Computed properties of Zr2BAs (Cmcm)

This crystal was derived from Zr2BN (Cmcm) by replacing N by As.

We optimised the atoms and lattice with plane-wave r2SCAN in our DFT code, keeping the symmetry. For comparison we relaxed it with the hybrid HSE06 (our DFT code), PBEsol (our DFT code) and the machine-learned potential PET-OMat-S.

Computing times, on virtual CPUs of a shared AMD EPYC server
Method | k-points | One run
r2SCAN (our DFT code) | 11×10×10 | 2 min on 1 CPU
PBEsol (our DFT code) | 11×10×10 | 64 s on 1 CPU
r2SCAN (our DFT code, second run) | 11×10×10 | 85 s on 1 CPU
MS1 (VASP) | 11×10×10 | not given
HSE06 (our DFT code) | 9×8×8 | 52 s on 8 CPUs
PET-OMat-S | n/a | under 1 s on 1 CPU
One run is the wall time to compute the 8-atom cell from scratch, at fixed geometry with those k-points, plus any analysis of its bands, orbitals and charges, which differs between methods.

HSE06 tends to make a metal's bands too wide and its moments too large, so a GGA is often nearer to measurement. The density of states is a broadened average over interpolated bands, and can be 20% or more from the value at the Fermi level itself.

Formation energy (eV/atom): r2SCAN gives −0.889, HSE06 gives −0.912, PBEsol gives −0.843, PET-OMat-S gives −0.771
Volume per atom (Å³): r2SCAN gives 16.93, HSE06 gives 16.66, PBEsol gives 16.30, PET-OMat-S gives 16.95
Bulk modulus (GPa): r2SCAN gives 127, HSE06 gives 133, PBEsol gives 140, PET-OMat-S gives 116
Density of states at E_F (states/eV per atom): r2SCAN gives 0.36, HSE06 gives 0.28, PBEsol gives 0.40
Shear modulus (GPa): r2SCAN gives 88, HSE06 gives 95, PBEsol gives 96, PET-OMat-S gives 58
Debye temperature from elasticity (K): r2SCAN gives 470, HSE06 gives 486, PBEsol gives 487, PET-OMat-S gives 383
Highest phonon at Γ (cm⁻¹): HSE06 gives 490, PBEsol gives 493, PET-OMat-S gives 424

It has no band gap in r2SCAN, and the states at the Fermi level are mainly Zr d. It has none in HSE06 either.

At 0 K, PBEsol finds no imaginary vibration at the zone centre.

The crystal is orthorhombic (Cmcm). Its primitive cell in fractional coordinates:
a, b, c = 3.512, 3.71, 10.557 Å; α, β, γ = 79.88°, 90°, 90°
B 0.75 0.5283 0.9434
B 0.25 0.4717 0.0566
As 0.75 0.8063 0.3874
As 0.25 0.1937 0.6126
Zr 0.75 0.9404 0.1192
Zr 0.25 0.0596 0.8808
Zr 0.75 0.6597 0.6806
Zr 0.25 0.3403 0.3194